Computed properties of VWNbRu (F-43m)

VWNbRu was modelled from VWMoRu (F-43m) by replacing Mo by Nb.

Structure relaxed by r2SCAN in the program VASP. Relaxed separately: PBEsol (VASP) and the machine-learned potential PET-OMAD-S.

Computing times, on virtual CPUs of a shared Intel Xeon server
Method | k-points | One run
r2SCAN (VASP) | 10×10×10 | 98 s on 1 CPU
PBEsol (VASP) | 10×10×10 | 36 s on 1 CPU
OFR2 (VASP) | 10×10×10 | 56 s on 1 CPU
HSE06 (VASP) | 8×8×8 | 8.5 min on 16 CPUs
PET-OMAD-S | n/a | under 1 s on 1 CPU
One run is the wall time to compute the 4-atom cell from scratch, at fixed geometry with those k-points, plus any analysis of its bands, orbitals and charges, which differs between methods. HSE06 (VASP) takes its exact exchange from every second k-point along each axis.

The thermal expansion is from quasi-harmonic theory to first order, for the perfect crystal. Against 74 measured crystals, r2SCAN's mean coefficient was typically 10% off, and one time in ten 30% or more. PBEsol's was no worse, at 9% and 21%. The phonons were computed in supercells, with k-meshes of their own and a smearing of 0.3 eV. The learned potential's expansion is only a rough guide: typically 10% off PBEsol's, and at times a third or more. A metal's electrons add a small part, which the learned potential leaves out. The heat capacity is that of harmonic phonons and any free electrons at the static lattice, with the work of expansion. Against 65 measured crystals, the heat capacity in r2SCAN or PBEsol was typically 1.5% off, and one time in ten 5% or more.

Cubic, F-43m (No. 216), with a = 6.227 Å
V 4a (0, 0, 0)
Nb 4c (1/4, 1/4, 1/4)
Ru 4d (1/4, 1/4, 3/4)
W 4b (0, 0, 1/2)

Property | r2SCAN | PBEsol | PET-OMAD-S
Formation energy (eV/atom) | −0.104 | −0.083 | −0.085
Volume per atom (Å³) | 15.09 | 14.78 | 14.80
Mean linear thermal expansion coefficient at 300 K (10⁻⁶/K) | 6.16 | 6.20 | 6.51
Heat capacity at constant pressure at 300 K (J/(K·mol of atoms)) | 23.8 | 23.9 | 23.5

It has no band gap in r2SCAN. It has none in HSE06 either.

At 0 K, r2SCAN finds no imaginary vibration at the zone centre.